Relaxed structures: Pb2NCl

Hydrostatic pressure was applied to Pb2NCl. The atoms and the lattice relaxed at each pressure.

Pb2NCl (R-3m), unstable to distortion according to a learned potential, relaxed in PBE (VASP):
{"group": "R-3m", "cell": {"a": 3.806, "c": 22.168}, "sites": [["Cl", "3b", 0, 0, 0.5], ["N", "3a", 0, 0, 0], ["Pb", "6c", 0, 0, 0.2707]]}

Pb2NCl (R-3m), unstable to distortion according to a learned potential, relaxed in r2SCAN (VASP):
{"group": "R-3m", "cell": {"a": 3.743, "c": 22.07}, "sites": [["Cl", "3b", 0, 0, 0.5], ["N", "3a", 0, 0, 0], ["Pb", "6c", 0, 0, 0.2706]]}

Pb2NCl (R-3m), at 1 GPa, relaxed in PBE (VASP):
{"group": "R-3m", "cell": {"a": 3.778, "c": 22.086}, "sites": [["Cl", "3b", 0, 0, 0.5], ["N", "3a", 0, 0, 0], ["Pb", "6c", 0, 0, 0.2704]]}

Pb2NCl (R-3m), at 1 GPa, relaxed in r2SCAN (VASP):
{"group": "R-3m", "cell": {"a": 3.719, "c": 22.006}, "sites": [["Cl", "3b", 0, 0, 0.5], ["N", "3a", 0, 0, 0], ["Pb", "6c", 0, 0, 0.2703]]}

Pb2NCl (R-3m), at 2 GPa, relaxed in PBE (VASP):
{"group": "R-3m", "cell": {"a": 3.753, "c": 22.016}, "sites": [["Cl", "3b", 0, 0, 0.5], ["N", "3a", 0, 0, 0], ["Pb", "6c", 0, 0, 0.2702]]}

Pb2NCl (R-3m), at 2 GPa, relaxed in r2SCAN (VASP):
{"group": "R-3m", "cell": {"a": 3.696, "c": 21.95}, "sites": [["Cl", "3b", 0, 0, 0.5], ["N", "3a", 0, 0, 0], ["Pb", "6c", 0, 0, 0.2701]]}

Pb2NCl (R-3m), at 3 GPa, relaxed in PBE (VASP):
{"group": "R-3m", "cell": {"a": 3.728, "c": 21.955}, "sites": [["Cl", "3b", 0, 0, 0.5], ["N", "3a", 0, 0, 0], ["Pb", "6c", 0, 0, 0.27]]}

Pb2NCl (R-3m), at 3 GPa, relaxed in r2SCAN (VASP):
{"group": "R-3m", "cell": {"a": 3.675, "c": 21.898}, "sites": [["Cl", "3b", 0, 0, 0.5], ["N", "3a", 0, 0, 0], ["Pb", "6c", 0, 0, 0.2699]]}
